Relaxed structures: NbVO5

In NbVO5, every O atom was replaced by S or Se. Each began in the structure of NbVO5, and the atoms and the lattice relaxed within its symmetry.

NbVS5 (P4/nmm), unstable to distortion according to a learned potential, relaxed in PBEsol (Quantum ESPRESSO):
{"group": "P4/nmm", "origin": 2, "cell": {"a": 8.213, "c": 4.852}, "sites": [["Nb", "2c", 0.25, 0.25, 0.6845], ["S", "2c", 0.25, 0.25, 0.2271], ["S", "8i", 0.0439, 0.75, 0.2668], ["V", "2a", 0.25, 0.75, 0]]}

NbVSe5 (P4/nmm), unstable to distortion according to a learned potential, relaxed in PBEsol (Quantum ESPRESSO):
{"group": "P4/nmm", "origin": 2, "cell": {"a": 8.603, "c": 5.026}, "sites": [["Nb", "2c", 0.25, 0.25, 0.6735], ["Se", "2c", 0.25, 0.25, 0.2047], ["Se", "8i", 0.0445, 0.75, 0.279], ["V", "2a", 0.25, 0.75, 0]]}
